Relaxed structures: VSnS3Se

In VSnS3Se, every V atom was replaced by Ti or Nb. Each began in the structure of VSnS3Se, and the atoms and the lattice relaxed within its symmetry.

VSnS3Se (P3m1), spin-polarized, unstable to distortion according to a learned potential, relaxed in PBE+D3(BJ) (VASP):
{"group": "P3m1", "cell": {"a": 3.518, "c": 11.356}, "sites": [["S", "1b", "1/3", "2/3", 0.1183], ["S", "1c", "2/3", "1/3", 0.3569], ["S", "1c", "2/3", "1/3", 0.8872], ["Se", "1b", "1/3", "2/3", 0.6428], ["Sn", "1a", 0, 0, 0.4917], ["V", "1a", 0, 0, 0.0031]]}

TiSnS3Se (P3m1), relaxed in PBE+D3(BJ) (VASP):
{"group": "P3m1", "cell": {"a": 3.572, "c": 11.502}, "sites": [["S", "1b", "1/3", "2/3", 0.1194], ["S", "1c", "2/3", "1/3", 0.3605], ["S", "1c", "2/3", "1/3", 0.8861], ["Se", "1b", "1/3", "2/3", 0.6386], ["Sn", "1a", 0, 0, 0.4923], ["Ti", "1a", 0, 0, 0.0032]]}

NbSnS3Se (P3m1), held on the lattice of VSnS3Se, relaxed in PBE+D3(BJ) (VASP):
{"group": "P3m1", "cell": {"a": 3.518, "c": 11.356}, "sites": [["Nb", "1a", 0, 0, 0.0033], ["S", "1b", "1/3", "2/3", 0.1317], ["S", "1c", "2/3", "1/3", 0.3575], ["S", "1c", "2/3", "1/3", 0.8745], ["Se", "1b", "1/3", "2/3", 0.641], ["Sn", "1a", 0, 0, 0.4921]]}
